Cubic MnNi2Li from first principles

MnNi2Li was built from MnPd2Ga (Fm-3m) by replacing Ga by Li, then replacing Pd by Ni.

PBEsol: plane-wave DFT (VASP), gave the structure
MACE-MPA-0: machine-learned potential, relaxed for itself
r2SCAN: meta-GGA DFT (GPAW), relaxed for itself
MS-B86bl: meta-GGA DFT (VASP), relaxed for itself

Computing times, on virtual CPUs of a shared AMD EPYC server
Method | k-points | One run
PBEsol (VASP) | 11×11×11 | not given
r2SCAN (GPAW) | 11×11×11 | 2.7 min on 6 CPUs
MS-B86bl (VASP) | 11×11×11 | not given
RPA@PBEsol (VASP) | n/a | not given
MACE-MPA-0 | n/a | under 1 s on 1 CPU
PBEsol+DMFT (w2dynamics) | 18×18×18 | not given
One run is the wall time to compute the 4-atom cell from scratch, at fixed geometry with those k-points, plus any analysis of its bands, orbitals and charges, which differs between methods. The RPA's time for a cell covers about twenty starts of its program, on the primitive cell and several k-meshes, which count as one run. DMFT's k-points and times are for primitive cells, which can have fewer atoms, and one run covers its bands and all the iterations of its loop.

The formation energy's elemental references include antiferromagnetic fcc Mn. The Fermi velocity is from interpolated bands, which at times puts it 10 to 20% too low. MS-B86bl is a meta-GGA “made simple”, meant for molecules on metals. The density of states is a broadened average over interpolated bands, and can be 20% or more from the value at the Fermi level itself. Bulk MnNi2Li was computed with parallel spins. At its relaxed geometry under PBEsol, one antiparallel start ends about 35 meV per magnetic atom higher, and no other order was tried.

Cubic, Fm-3m (No. 225), with a = 5.597 Å
Mn 4a (0, 0, 0)
Li 4b (0, 0, 1/2)
Ni 8c (1/4, 1/4, 1/4)

Property | PBEsol | MACE-MPA-0 | r2SCAN | MS-B86bl
Formation energy (eV/atom) | 0.026 | −0.044 | −0.076 | −0.052
Spin moment per atom (μB) | 1.03 | n/a | 1.13 | 1.13
Volume per atom (Å³) | 10.96 | 11.83 | 11.48 | 11.40
Bulk modulus (GPa) | 132 | 107 | 115 | n/a
Density of states at E_F (states/eV per atom) | 0.36 | n/a | 0.43 | 0.47
Shear modulus (GPa) | 63 | 47 | 57 | n/a
Debye temperature from elasticity (K) | 454 | 401 | 435 | n/a
Highest phonon at Γ (cm⁻¹) | 487 | 425 | 477 | n/a
Mean Fermi velocity (10⁵ m/s) | 2.9 | n/a | 4.6 | 4.4

It has no band gap in PBEsol, and the states at the Fermi level are mainly Ni d and Mn d. With 14×14×14 k-points in place of 11×11×11, PBEsol gives a density of states at E_F of 0.39 states/eV per atom. Dynamical mean-field theory (PBEsol+DMFT in w2dynamics; U = 6 eV and J = 0.76 eV on Mn d; U = 8.5 eV and J = 0.93 eV on Ni d) describes the paramagnet at 600 K. Such results depend on U and J. The paramagnet is a bad metal, in which d electrons of Mn scatter too strongly to form quasiparticles, so it has no mass enhancement. It has unscreened d moments of up to 3.4 μB.

At 0 K, PBEsol finds no imaginary vibration at the zone centre. In PBEsol it is unstable against its elements. The RPA's numerical error is about 5 meV per atom in a crystal with a clear gap and 15 in one without (40 in a magnetic metal), or at times three times that, so it doesn't resolve smaller differences. Its formation energies count from magnetic elements whose own energies can be 0.1 to 0.2 eV per atom off. In RPA@PBEsol (VASP), at the PBEsol geometry and so with some strain energy, this crystal's formation energy from the elements is −0.031 eV/atom.